Relaxed structures from a DFT study of Cd on Ga's site in GaN (P63mc)

They can include metastable forms, forms that only their symmetry keeps from distorting, and reference structures, such as a clean host or a free molecule. Many lattices were held, and may come from another functional.

A supercell with the defect (1 Cd, 35 Ga and 36 N atoms, charge -1), relaxed in r2SCAN:
72
Lattice="9.567 0 0 4.7835 8.2853 0 0 0 10.3854" pbc="T T T"
Cd 9.569 1.844 0.025
N 9.564 7.362 1.948
N 3.185 1.837 1.958
N 6.377 1.837 1.958
N 4.781 4.601 1.952
N 7.973 4.6 1.958
N 11.156 4.6 1.958
N 6.376 7.365 1.958
N 12.752 7.365 1.958
N 9.564 1.839 2.206
Ga 1.598 0.915 2.635
Ga 4.781 0.918 2.587
Ga 7.963 0.915 2.635
Ga 3.183 3.679 2.587
Ga 6.378 3.679 2.587
Ga 9.564 3.688 2.635
Ga 4.781 6.446 2.587
Ga 7.97 6.442 2.587
Ga 11.158 6.442 2.587
N 4.786 0.919 4.543
N 3.194 3.686 4.543
N 6.378 3.686 4.543
N 4.786 6.444 4.543
N 7.978 6.448 4.543
N 11.161 6.448 4.543
N 1.616 0.912 4.592
N 7.956 0.912 4.592
N 9.57 3.706 4.592
Ga 3.202 1.847 5.195
Ga 6.37 1.847 5.195
Ga 9.57 1.843 5.186
Ga 4.786 4.605 5.191
Ga 7.967 4.613 5.195
Ga 11.172 4.613 5.195
Ga 6.383 7.357 5.195
Ga 9.569 7.367 5.194
Ga 12.756 7.357 5.195
N 3.201 1.849 7.135
N 6.361 1.849 7.135
N 9.564 1.838 7.15
N 4.781 4.6 7.147
N 7.953 4.608 7.135
N 11.175 4.608 7.135
N 6.374 7.344 7.135
N 12.755 7.344 7.135
N 9.564 7.362 7.15
Ga 1.609 0.908 7.772
Ga 4.781 0.922 7.801
Ga 7.952 0.908 7.772
Ga 3.186 3.68 7.792
Ga 6.376 3.68 7.792
Ga 9.564 3.7 7.771
Ga 4.781 6.442 7.792
Ga 7.966 6.439 7.801
Ga 11.162 6.439 7.801
N 1.768 0.824 9.663
N 7.804 0.824 9.663
N 4.786 0.926 9.748
N 3.192 3.685 9.748
N 6.38 3.685 9.748
N 9.57 3.882 9.663
N 4.786 6.446 9.748
N 7.973 6.445 9.748
N 11.166 6.445 9.748
Ga 3.2 1.832 10.377
Ga 6.372 1.832 10.377
Ga 4.786 4.606 10.379
Ga 7.982 4.619 10.377
Ga 11.157 4.618 10.377
Ga 6.395 7.366 10.377
Ga 9.569 7.367 10.369
Ga 12.744 7.366 10.377

A supercell with the defect (1 Cd, 95 Ga and 96 N atoms, charge -1), relaxed in r2SCAN:
192
Lattice="12.756 0 0 6.378 11.047 0 0 0 15.5782" pbc="T T T"
Ga 6.379 1.844 0.003
Cd 12.759 1.844 0.015
Ga 7.976 4.602 -0.001
Ga 6.378 7.368 -0.002
Ga 9.566 7.364 0.003
Ga 15.947 7.364 0.003
N 3.19 1.838 1.96
N 6.377 1.843 1.962
N 9.563 1.839 1.96
N 4.782 4.602 1.958
N 7.973 4.602 1.958
N 11.161 4.606 1.96
N 14.349 4.605 1.96
N 6.377 7.365 1.958
N 9.564 7.363 1.962
N 12.755 7.364 1.956
N 15.946 7.363 1.962
N 7.974 10.125 1.96
N 11.16 10.126 1.956
N 14.35 10.126 1.956
N 17.535 10.125 1.96
N 12.755 1.84 2.202
Ga 1.601 0.916 2.63
Ga 4.782 0.921 2.595
Ga 7.972 0.921 2.595
Ga 11.153 0.916 2.63
Ga 3.182 3.678 2.593
Ga 6.377 3.683 2.594
Ga 9.572 3.678 2.594
Ga 12.755 3.69 2.63
Ga 4.783 6.443 2.594
Ga 7.971 6.443 2.594
Ga 11.16 6.442 2.595
Ga 14.35 6.442 2.595
Ga 6.377 9.212 2.593
Ga 9.565 9.206 2.595
Ga 12.755 9.205 2.589
Ga 15.945 9.206 2.595
N 12.757 9.206 4.549
N 1.616 0.91 4.593
N 4.787 0.921 4.555
N 7.97 0.921 4.555
N 11.142 0.909 4.593
N 3.189 3.683 4.556
N 6.379 3.684 4.553
N 9.568 3.683 4.557
N 12.757 3.706 4.593
N 4.785 6.444 4.553
N 7.973 6.444 4.553
N 11.161 6.447 4.555
N 14.352 6.447 4.555
N 6.379 9.207 4.557
N 9.57 9.204 4.555
N 15.944 9.204 4.555
Ga 3.196 1.842 5.204
Ga 6.379 1.842 5.19
Ga 9.561 1.842 5.204
Ga 12.757 1.842 5.172
Ga 4.784 4.604 5.19
Ga 7.973 4.604 5.19
Ga 11.159 4.609 5.203
Ga 14.354 4.609 5.203
Ga 6.379 7.366 5.19
Ga 9.568 7.365 5.19
Ga 12.757 7.366 5.19
Ga 15.946 7.365 5.19
Ga 7.976 10.122 5.204
Ga 11.163 10.127 5.19
Ga 14.35 10.127 5.19
Ga 17.537 10.122 5.204
N 6.377 1.842 7.147
N 12.755 1.84 7.143
N 4.785 4.604 7.146
N 7.969 4.604 7.146
N 6.377 7.361 7.146
N 9.565 7.364 7.147
N 12.755 7.366 7.147
N 15.945 7.363 7.147
N 11.162 10.125 7.147
N 14.348 10.125 7.147
N 3.193 1.843 7.158
N 9.561 1.843 7.158
N 11.157 4.606 7.158
N 14.354 4.606 7.158
N 7.973 10.121 7.158
N 17.538 10.121 7.158
Ga 1.591 0.922 7.785
Ga 4.785 0.919 7.79
Ga 7.969 0.919 7.789
Ga 11.164 0.922 7.785
Ga 3.192 3.684 7.789
Ga 6.377 3.682 7.789
Ga 9.562 3.684 7.789
Ga 12.755 3.678 7.785
Ga 4.783 6.443 7.789
Ga 7.971 6.443 7.789
Ga 11.161 6.446 7.789
Ga 14.35 6.446 7.789
Ga 6.377 9.201 7.789
Ga 9.569 9.204 7.79
Ga 12.755 9.205 7.79
Ga 15.942 9.204 7.789
N 1.595 0.921 9.741
N 4.788 0.918 9.741
N 7.969 0.918 9.741
N 11.162 0.921 9.741
N 3.195 3.686 9.738
N 6.379 3.683 9.743
N 9.563 3.686 9.738
N 12.757 3.683 9.741
N 4.785 6.444 9.743
N 7.973 6.444 9.743
N 11.163 6.45 9.741
N 14.351 6.45 9.741
N 6.379 9.2 9.738
N 9.572 9.204 9.741
N 12.757 9.206 9.746
N 15.941 9.204 9.741
Ga 3.193 1.844 10.376
Ga 6.379 1.842 10.387
Ga 9.564 1.844 10.376
Ga 12.757 1.842 10.395
Ga 4.785 4.604 10.389
Ga 7.973 4.604 10.389
Ga 11.158 4.606 10.376
Ga 14.355 4.606 10.376
Ga 6.379 7.365 10.389
Ga 9.568 7.365 10.387
Ga 12.757 7.365 10.39
Ga 15.946 7.365 10.387
Ga 7.973 10.123 10.376
Ga 11.162 10.127 10.389
Ga 14.351 10.127 10.389
Ga 17.54 10.123 10.376
N 3.202 1.848 12.318
N 6.377 1.842 12.338
N 9.553 1.848 12.318
N 12.755 1.841 12.349
N 4.785 4.604 12.342
N 7.97 4.604 12.342
N 11.147 4.61 12.318
N 14.363 4.61 12.318
N 6.377 7.361 12.342
N 9.565 7.363 12.338
N 12.755 7.363 12.343
N 15.946 7.363 12.338
N 7.972 10.11 12.318
N 11.16 10.126 12.343
N 14.35 10.126 12.343
N 17.539 10.11 12.318
Ga 1.615 0.907 12.968
Ga 4.782 0.923 12.986
Ga 7.972 0.923 12.986
Ga 11.14 0.908 12.968
Ga 3.185 3.68 12.98
Ga 6.377 3.681 12.984
Ga 9.569 3.68 12.98
Ga 12.755 3.706 12.968
Ga 4.782 6.444 12.984
Ga 7.973 6.444 12.984
Ga 11.158 6.441 12.986
Ga 14.353 6.441 12.986
Ga 6.377 9.209 12.98
Ga 9.563 9.204 12.986
Ga 12.755 9.205 12.986
Ga 15.948 9.204 12.986
N 1.781 0.812 14.859
N 10.978 0.815 14.86
N 4.815 0.921 14.938
N 7.943 0.921 14.938
N 3.191 3.683 14.938
N 6.379 3.686 14.941
N 9.566 3.683 14.937
N 12.756 3.899 14.859
N 4.787 6.443 14.94
N 7.97 6.443 14.94
N 11.147 6.471 14.938
N 14.367 6.471 14.938
N 6.378 9.205 14.937
N 9.583 9.18 14.938
N 12.756 9.206 14.94
N 15.93 9.18 14.938
Ga 3.21 1.829 15.571
Ga 9.547 1.829 15.571
Ga 4.782 4.602 15.577
Ga 11.161 4.627 15.572
Ga 14.351 4.628 15.571
Ga 12.756 7.363 15.571
Ga 7.994 10.114 15.572
Ga 11.16 10.128 15.571
Ga 14.352 10.128 15.571
Ga 17.519 10.116 15.571

A supercell with the defect (1 Cd, 35 Ga and 36 N atoms, charge -1), relaxed in HSE06 with r2SCAN's correction to the forces for the k-mesh:
72
Lattice="9.5511 0 0 4.7755 8.2715 0 0 0 10.3603" pbc="T T T"
Cd 9.553 1.84 0.022
N 4.773 4.593 1.948
N 9.548 7.35 1.945
N 3.179 1.833 1.955
N 6.366 1.834 1.955
N 7.959 4.593 1.955
N 11.138 4.593 1.955
N 6.366 7.353 1.955
N 12.731 7.353 1.955
N 9.548 1.836 2.199
Ga 1.595 0.914 2.628
Ga 4.773 0.917 2.58
Ga 7.951 0.914 2.628
Ga 3.178 3.672 2.579
Ga 6.368 3.673 2.579
Ga 9.549 3.681 2.628
Ga 4.773 6.435 2.579
Ga 7.957 6.432 2.58
Ga 11.14 6.432 2.58
N 4.778 0.918 4.534
N 3.189 3.68 4.533
N 6.368 3.68 4.533
N 4.778 6.433 4.533
N 7.965 6.437 4.534
N 11.143 6.437 4.534
N 1.613 0.91 4.581
N 7.943 0.91 4.582
N 9.554 3.7 4.581
Ga 3.196 1.843 5.182
Ga 6.36 1.843 5.182
Ga 9.553 1.84 5.172
Ga 4.778 4.597 5.178
Ga 7.954 4.605 5.182
Ga 11.153 4.605 5.182
Ga 6.372 7.345 5.182
Ga 12.735 7.344 5.182
Ga 9.553 7.355 5.181
N 3.196 1.846 7.118
N 6.35 1.846 7.118
N 9.548 1.835 7.133
N 4.773 4.593 7.131
N 7.94 4.6 7.118
N 11.157 4.6 7.118
N 6.363 7.332 7.118
N 9.548 7.35 7.134
N 12.734 7.332 7.118
Ga 1.607 0.907 7.752
Ga 4.773 0.921 7.781
Ga 7.939 0.907 7.752
Ga 3.18 3.674 7.773
Ga 6.365 3.674 7.773
Ga 9.549 3.694 7.752
Ga 4.773 6.432 7.772
Ga 7.953 6.429 7.781
Ga 11.144 6.429 7.781
N 1.764 0.824 9.641
N 7.792 0.823 9.641
N 9.554 3.874 9.641
N 4.778 0.924 9.725
N 3.187 3.679 9.725
N 6.37 3.679 9.726
N 4.778 6.435 9.725
N 7.96 6.435 9.725
N 11.148 6.434 9.725
Ga 9.553 7.355 10.343
Ga 3.194 1.828 10.351
Ga 6.361 1.828 10.351
Ga 4.778 4.598 10.354
Ga 7.969 4.611 10.35
Ga 11.138 4.611 10.351
Ga 6.385 7.355 10.35
Ga 12.722 7.354 10.35

A supercell with the defect (1 Cd, 35 Ga and 36 N atoms, charge -1), relaxed in PBEsol with r2SCAN's correction to the forces for the k-mesh:
72
Lattice="9.5416 0 0 4.7708 8.2633 0 0 0 10.3637" pbc="T T T"
Cd 9.544 1.84 0.028
N 4.768 4.588 1.948
N 9.539 7.342 1.944
N 3.176 1.831 1.953
N 6.36 1.832 1.953
N 7.951 4.588 1.953
N 11.126 4.588 1.953
N 6.359 7.345 1.953
N 12.718 7.345 1.953
N 9.539 1.834 2.197
Ga 1.594 0.912 2.628
Ga 4.768 0.915 2.582
Ga 7.941 0.912 2.628
Ga 3.175 3.668 2.582
Ga 6.361 3.669 2.582
Ga 9.539 3.679 2.628
Ga 4.768 6.428 2.582
Ga 7.949 6.425 2.582
Ga 11.129 6.425 2.582
N 4.774 0.917 4.534
N 3.186 3.676 4.533
N 6.362 3.676 4.533
N 4.774 6.427 4.533
N 7.957 6.431 4.534
N 11.132 6.431 4.533
N 1.612 0.91 4.581
N 7.935 0.91 4.581
N 9.545 3.697 4.58
Ga 3.193 1.842 5.185
Ga 6.353 1.842 5.185
Ga 9.544 1.839 5.173
Ga 4.773 4.593 5.181
Ga 7.946 4.601 5.185
Ga 11.143 4.601 5.185
Ga 6.366 7.337 5.185
Ga 9.544 7.348 5.184
Ga 12.723 7.337 5.185
N 3.192 1.844 7.12
N 6.343 1.844 7.12
N 9.539 1.833 7.131
N 4.768 4.588 7.133
N 7.932 4.595 7.12
N 11.145 4.595 7.12
N 6.356 7.324 7.12
N 9.539 7.342 7.135
N 12.721 7.325 7.12
Ga 1.603 0.906 7.754
Ga 4.768 0.919 7.786
Ga 7.933 0.907 7.754
Ga 3.177 3.67 7.777
Ga 6.359 3.67 7.777
Ga 9.539 3.688 7.754
Ga 4.768 6.425 7.777
Ga 7.945 6.423 7.786
Ga 11.132 6.423 7.786
N 1.759 0.825 9.643
N 7.789 0.825 9.643
N 9.544 3.867 9.643
N 4.774 0.924 9.728
N 3.184 3.675 9.728
N 6.363 3.675 9.728
N 4.774 6.429 9.728
N 7.952 6.428 9.728
N 11.137 6.428 9.728
Ga 9.544 7.348 10.348
Ga 3.19 1.827 10.356
Ga 6.357 1.828 10.356
Ga 4.773 4.593 10.358
Ga 7.96 4.605 10.356
Ga 11.128 4.605 10.356
Ga 6.376 7.348 10.356
Ga 12.712 7.348 10.356
